Relaxed structures: GaAl7P7As

In GaAl7P7As, one Al atom in 14 (site 1 of 7) was replaced by Ge or Sn. All runs used one cell of 32 atoms, in which the atoms and the lattice relaxed.

GaAl7P7As (Cm), relaxed in r2SCAN+SOC:
{"group": "Cm", "cell": {"a": 25.502, "b": 3.889, "c": 6.736, "beta": 95.04}, "sites": [["Al", "2a", 0.125, 0.5, 0.8748], ["Al", "2a", 0.1276, 0, 0.3761], ["Al", "2a", 0.2502, 0, 0.7514], ["Al", "2a", 0.2509, 0.5, 0.249], ["Al", "2a", 0.3738, 0.5, 0.6245], ["Al", "2a", 0.4983, 0, 0.5056], ["Al", "2a", 0.499, 0.5, 0.9938], ["As", "2a", 0.0315, 0, 0.3436], ["Ga", "2a", 0.3753, 0, 0.1248], ["P", "2a", 0.0311, 0.5, 0.8442], ["P", "2a", 0.1567, 0, 0.7208], ["P", "2a", 0.1575, 0.5, 0.2173], ["P", "2a", 0.2805, 0.5, 0.5937], ["P", "2a", 0.2819, 0, 0.0938], ["P", "2a", 0.405, 0, 0.4698], ["P", "2a", 0.4057, 0.5, 0.967]]}

GaAl7P7As (started in Cm), relaxed in HSE06:
32
Lattice="0.5926 3.8892 -6.7095 -0.593 3.8889 6.7093 12.7521 -1.9451 0.0007" pbc="T T T"
Al 0.613 3.889 -6.665
P 9.183 1.944 -4.836
Al 3.59 3.889 -4.19
P 5.95 3.889 -3.983
P 2.702 1.944 -3.155
Al 9.719 1.944 -2.523
As 12.152 1.944 -2.304
Al 6.503 0 -1.67
Al 6.503 3.889 -1.67
P 8.865 0 -1.457
P 8.865 3.889 -1.458
Ga 3.253 1.944 -0.837
Ga 3.253 5.834 -0.837
P 5.62 1.944 -0.629
P 5.62 5.833 -0.629
Al 0.02 3.889 0.045
P 2.383 0 0.225
P 2.383 3.889 0.225
Al 9.489 0 0.841
Al 9.489 3.889 0.841
P 11.863 -0.001 1.046
P 11.863 3.888 1.046
Al 6.225 1.944 1.669
Al 6.225 5.833 1.669
P 8.59 1.944 1.874
Al 2.998 3.889 2.519
P 5.357 3.889 2.726
Al -0.248 1.944 3.314
Al -0.248 5.833 3.314
P 2.109 1.944 3.554
Al 9.126 1.944 4.186
As 11.559 1.944 4.405

Ge substituting for Al (site 1 of 7) in GaAl7P7As (Cm), 1 in 14, relaxed in r2SCAN:
32
Lattice="0.5897 3.8951 -6.7145 -0.5902 3.897 6.7155 12.7342 -1.9489 0.0041" pbc="T T T"
Al 0.628 3.897 -6.674
P 9.161 1.947 -4.838
Al 3.592 3.896 -4.19
P 5.945 3.897 -3.981
P 2.709 1.948 -3.151
Al 9.683 1.946 -2.525
As 12.13 1.944 -2.375
Al 6.484 -0.001 -1.669
Al 6.489 3.896 -1.668
P 8.85 -0.003 -1.455
P 8.855 3.896 -1.453
Ga 3.249 1.941 -0.838
Ga 3.245 5.849 -0.84
P 5.609 1.95 -0.623
P 5.603 5.84 -0.625
Ge 12.728 1.95 0.031
P 2.39 -0.001 0.227
P 2.384 3.895 0.225
Al 9.468 -0.003 0.844
Al 9.471 3.9 0.847
P 11.849 -0.035 1.07
P 11.851 3.934 1.076
Al 6.216 1.948 1.675
Al 6.202 5.844 1.673
P 8.585 1.949 1.879
Al 2.989 3.895 2.532
P 5.346 3.895 2.729
Al -0.228 1.969 3.321
Al -0.224 5.822 3.325
P 2.114 1.946 3.562
Al 9.112 1.948 4.194
As 11.545 1.946 4.42

Ge substituting for Al (site 1 of 7) in GaAl7P7As (Cm), 1 in 14, relaxed in PBEsol:
32
Lattice="0.5875 3.8882 -6.7022 -0.5888 3.8887 6.7024 12.7114 -1.9463 0.0058" pbc="T T T"
Al 0.629 3.889 -6.659
P 9.149 1.943 -4.83
Al 3.589 3.888 -4.181
P 5.939 3.889 -3.973
P 2.709 1.945 -3.142
Al 9.657 1.941 -2.518
As 12.105 1.94 -2.374
Al 6.466 -0.001 -1.663
Al 6.473 3.887 -1.662
P 8.829 -0.003 -1.449
P 8.835 3.888 -1.446
Ga 3.239 1.938 -0.835
Ga 3.235 5.837 -0.837
P 5.591 1.947 -0.62
P 5.586 5.828 -0.623
Ge -0.001 3.891 0.02
P 2.389 -0.001 0.227
P 2.379 3.887 0.224
Al 9.453 -0.003 0.843
Al 9.457 3.89 0.846
P 11.831 -0.027 1.065
P 11.833 3.916 1.071
Al 6.204 1.944 1.671
Al 6.193 5.832 1.668
P 8.569 1.944 1.874
Al 2.986 3.887 2.527
P 5.34 3.887 2.723
Al -0.221 1.971 3.313
Al -0.218 5.803 3.317
P 2.116 1.942 3.559
Al 9.087 1.943 4.186
As 11.517 1.941 4.416

Ge substituting for Al (site 1 of 7) in GaAl7P7As (Cm), 1 in 14, relaxed in r2SCAN+SOC:
32
Lattice="0.5899 3.8946 -6.7139 -0.5904 3.8975 6.7155 12.734 -1.9488 0.0036" pbc="T T T"
Al 0.628 3.896 -6.674
P 9.161 1.947 -4.838
Al 3.592 3.895 -4.19
P 5.945 3.897 -3.981
P 2.709 1.948 -3.151
Al 9.683 1.946 -2.524
As 12.13 1.944 -2.374
Al 6.484 -0.001 -1.669
Al 6.489 3.896 -1.667
P 8.85 -0.003 -1.455
P 8.855 3.896 -1.452
Ga 3.249 1.941 -0.838
Ga 3.245 5.849 -0.84
P 5.609 1.95 -0.623
P 5.604 5.84 -0.625
Ge 12.728 1.951 0.031
P 2.39 -0.001 0.226
P 2.384 3.895 0.225
Al 9.468 -0.003 0.843
Al 9.471 3.9 0.847
P 11.849 -0.034 1.068
P 11.85 3.935 1.076
Al 6.216 1.949 1.675
Al 6.202 5.845 1.674
P 8.585 1.949 1.879
Al 2.989 3.895 2.532
P 5.346 3.895 2.729
Al -0.228 1.968 3.321
Al -0.224 5.822 3.325
P 2.114 1.946 3.562
Al 9.112 1.949 4.194
As 11.545 1.946 4.419

Ge substituting for Al (site 1 of 7) in GaAl7P7As (Cm), 1 in 14, relaxed in HSE06:
32
Lattice="0.5895 3.8941 -6.7125 -0.5896 3.8974 6.7144 12.7316 -1.9481 0.0044" pbc="T T T"
Al 0.627 3.896 -6.667
P 9.16 1.947 -4.836
Al 3.593 3.895 -4.189
P 5.945 3.897 -3.979
P 2.71 1.947 -3.153
Al 9.68 1.946 -2.524
As 12.129 1.943 -2.373
Al 6.484 0 -1.668
Al 6.491 3.896 -1.666
P 8.849 -0.003 -1.454
P 8.855 3.896 -1.451
Ga 3.246 1.942 -0.837
Ga 3.243 5.849 -0.838
P 5.61 1.951 -0.621
P 5.605 5.84 -0.624
Ge 12.72 1.951 0.031
P 2.388 -0.001 0.23
P 2.374 3.895 0.227
Al 9.465 -0.003 0.844
Al 9.469 3.901 0.849
P 11.846 -0.03 1.067
P 11.849 3.932 1.075
Al 6.216 1.949 1.676
Al 6.203 5.845 1.674
P 8.584 1.949 1.88
Al 2.989 3.895 2.53
P 5.346 3.895 2.728
Al -0.225 1.968 3.317
Al -0.221 5.821 3.322
P 2.115 1.946 3.559
Al 9.11 1.949 4.194
As 11.545 1.946 4.42

Sn substituting for Al (site 1 of 7) in GaAl7P7As (Cm), 1 in 14, relaxed in r2SCAN:
32
Lattice="0.5982 3.9047 -6.7355 -0.6051 3.9139 6.7402 12.8044 -1.966 -0.0129" pbc="T T T"
P 9.165 1.949 -4.859
Al 3.613 3.904 -4.211
P 5.967 3.908 -3.999
P 2.73 1.944 -3.174
Al 9.697 1.947 -2.549
As 12.152 1.935 -2.478
Al 6.552 -0.008 -1.682
Al 6.521 3.905 -1.684
P 8.915 -0.016 -1.47
P 8.894 3.905 -1.466
Ga 3.312 1.921 -0.86
Ga 3.301 5.881 -0.86
P 5.668 1.941 -0.636
P 5.652 5.864 -0.637
Al 0.047 0.006 0.024
Sn 0.007 3.929 0.047
P 2.408 -0.008 0.217
P 2.54 3.897 0.223
Al 9.476 -0.021 0.842
Al 9.466 3.925 0.848
P 11.853 -0.127 1.096
P 11.839 4.038 1.116
Al 6.242 1.949 1.677
Al 6.199 5.866 1.679
P 8.62 1.949 1.879
Al 3.031 3.901 2.552
P 5.383 3.901 2.746
Al -0.226 1.98 3.34
Al -0.227 5.836 3.351
P 2.121 1.95 3.565
Al 9.15 1.948 4.198
As 11.595 1.939 4.412

Sn substituting for Al (site 1 of 7) in GaAl7P7As (Cm), 1 in 14, relaxed in PBEsol:
32
Lattice="0.5966 3.8981 -6.7233 -0.6004 3.9052 6.7272 12.7709 -1.9571 -0.0096" pbc="T T T"
Al 0.651 3.902 -6.697
P 9.147 1.947 -4.851
Al 3.612 3.899 -4.202
P 5.96 3.903 -3.989
P 2.732 1.945 -3.164
Al 9.66 1.946 -2.542
As 12.117 1.938 -2.485
Al 6.527 -0.003 -1.674
Al 6.501 3.9 -1.677
P 8.887 -0.013 -1.462
P 8.869 3.901 -1.46
Ga 3.3 1.92 -0.856
Ga 3.291 5.872 -0.857
P 5.648 1.943 -0.631
P 5.636 5.856 -0.634
Sn 0.006 3.917 0.033
P 2.409 -0.005 0.22
P 2.53 3.893 0.223
Al 9.45 -0.017 0.842
Al 9.444 3.915 0.846
P 11.825 -0.117 1.097
P 11.814 4.024 1.113
Al 6.225 1.947 1.674
Al 6.187 5.857 1.674
P 8.598 1.947 1.875
Al 3.027 3.895 2.55
P 5.377 3.896 2.741
Al -0.213 1.985 3.335
Al -0.212 5.814 3.343
P 2.126 1.946 3.562
Al 9.116 1.947 4.191
As 11.557 1.94 4.412

Sn substituting for Al (site 1 of 7) in GaAl7P7As (Cm), 1 in 14, relaxed in r2SCAN+SOC:
32
Lattice="0.5981 3.9038 -6.7344 -0.6059 3.9139 6.7396 12.806 -1.9671 -0.0136" pbc="T T T"
P 9.166 1.948 -4.858
Al 3.613 3.902 -4.211
P 5.967 3.906 -3.999
P 2.731 1.943 -3.174
Al 9.699 1.946 -2.549
As 12.153 1.934 -2.478
Al 6.553 -0.009 -1.682
Al 6.521 3.903 -1.683
P 8.916 -0.017 -1.47
P 8.895 3.904 -1.466
Ga 3.313 1.92 -0.861
Ga 3.301 5.88 -0.86
P 5.669 1.939 -0.636
P 5.652 5.862 -0.637
Al 0.047 0.006 0.024
Sn 0.007 3.929 0.048
P 2.408 -0.008 0.217
P 2.541 3.896 0.222
Al 9.478 -0.021 0.841
Al 9.466 3.924 0.848
P 11.854 -0.128 1.095
P 11.839 4.037 1.116
Al 6.242 1.948 1.676
Al 6.199 5.865 1.679
P 8.62 1.948 1.878
Al 3.031 3.9 2.551
P 5.383 3.899 2.745
Al -0.226 1.979 3.34
Al -0.228 5.836 3.352
P 2.12 1.949 3.564
Al 9.151 1.947 4.197
As 11.595 1.937 4.411

Sn substituting for Al (site 1 of 7) in GaAl7P7As (Cm), 1 in 14, relaxed in HSE06:
32
Lattice="0.5982 3.9028 -6.732 -0.6054 3.9137 6.7377 12.8003 -1.9658 -0.0138" pbc="T T T"
Al 0.646 3.909 -6.704
Al 6.804 1.952 -5.058
P 9.164 1.948 -4.856
Al 3.615 3.901 -4.209
P 5.967 3.907 -3.996
P 2.733 1.943 -3.176
Al 9.692 1.946 -2.547
As 12.15 1.933 -2.477
Al 6.55 -0.008 -1.681
Al 6.521 3.904 -1.682
P 8.912 -0.017 -1.469
P 8.893 3.904 -1.464
Ga 3.309 1.92 -0.859
Ga 3.298 5.878 -0.859
P 5.669 1.941 -0.635
P 5.653 5.862 -0.635
Sn -0.004 3.928 0.047
P 2.407 -0.008 0.221
P 2.522 3.896 0.223
Al 9.472 -0.021 0.841
Al 9.462 3.925 0.849
P 11.849 -0.124 1.092
P 11.836 4.035 1.115
Al 6.241 1.949 1.676
P 8.617 1.949 1.878
Al 3.029 3.9 2.548
P 5.381 3.9 2.743
Al -0.223 1.979 3.336
Al -0.222 5.833 3.349
P 2.122 1.948 3.559
Al 9.145 1.947 4.196
As 11.591 1.937 4.41
